Computed properties of HgBe4Te5 (I-4)

HgBe4Te5 was built from HgZn4Te5 (I-4; itself made from ZnTe by substitution) by replacing Zn by Be.

Structure relaxed by r2SCAN in the program VASP. Also run on that structure: the hybrid HSE06@PBE (GPAW). Relaxed separately: PBEsol (GPAW).

Computing times, on virtual CPUs of a shared server
Method | k-points | One run
r2SCAN (VASP) | 5×5×5 | not given
r2SCAN (GPAW) | 5×5×5 | 4.3 min on 4 CPUs
PBEsol (GPAW) | 5×5×5 | 2.8 min on 2 CPUs
LAK (VASP) | 5×5×5 | not given
HSE06@PBE (GPAW) | 3×3×3 | 2.4 min on 2 CPUs
One run is the wall time to compute the 10-atom cell from scratch, at fixed geometry with those k-points, plus any analysis of its bands, orbitals and charges, which differs between methods.

The HSE06@PBE k-mesh misses a band edge, which was reached by a step of 0.12 eV along the r2SCAN bands. Spin-orbit coupling is left out of the properties listed below, though the crystal holds Hg and Te. In PBEsol, the conduction edge lies off the points of symmetry and was only roughly located, which at times puts the electron mass 10% or more off.

data_HgBe4Te5
_symmetry_space_group_name_H-M 'I-4'
_symmetry_Int_Tables_number 82
_cell_length_a 9.202
_cell_length_b 9.202
_cell_length_c 5.854
_cell_angle_alpha 90
_cell_angle_beta 90
_cell_angle_gamma 90
loop_
_atom_site_label
_atom_site_fract_x
_atom_site_fract_y
_atom_site_fract_z
Be1 0.3064 0.0993 0.002
Te1 0 0.5 0.25
Te2 0.3885 0.2814 0.282
Hg1 0 0 0.5

Band gap (eV): r2SCAN gives 2.09, HSE06@PBE gives 2.54, PBEsol gives 1.81
Formation energy (eV/atom): r2SCAN gives −0.390, PBEsol gives −0.302
Volume per atom (Å³): r2SCAN gives 24.79, PBEsol gives 24.09
Harmonic-mean electron mass (m_e): PBEsol gives 0.436

In r2SCAN the gap is indirect; the valence edge is mainly Te p; the conduction edge is mainly Hg s and Te p. LAK in the program VASP disagrees on the harmonic-mean electron mass, giving 1.339 m_e. Local-orbital PBE in the program GPAW disagrees on the harmonic-mean electron mass, giving 1.077 m_e.

At 0 K, the machine-learned potential PET-OMat-S finds no imaginary vibration in a supercell of 80 atoms.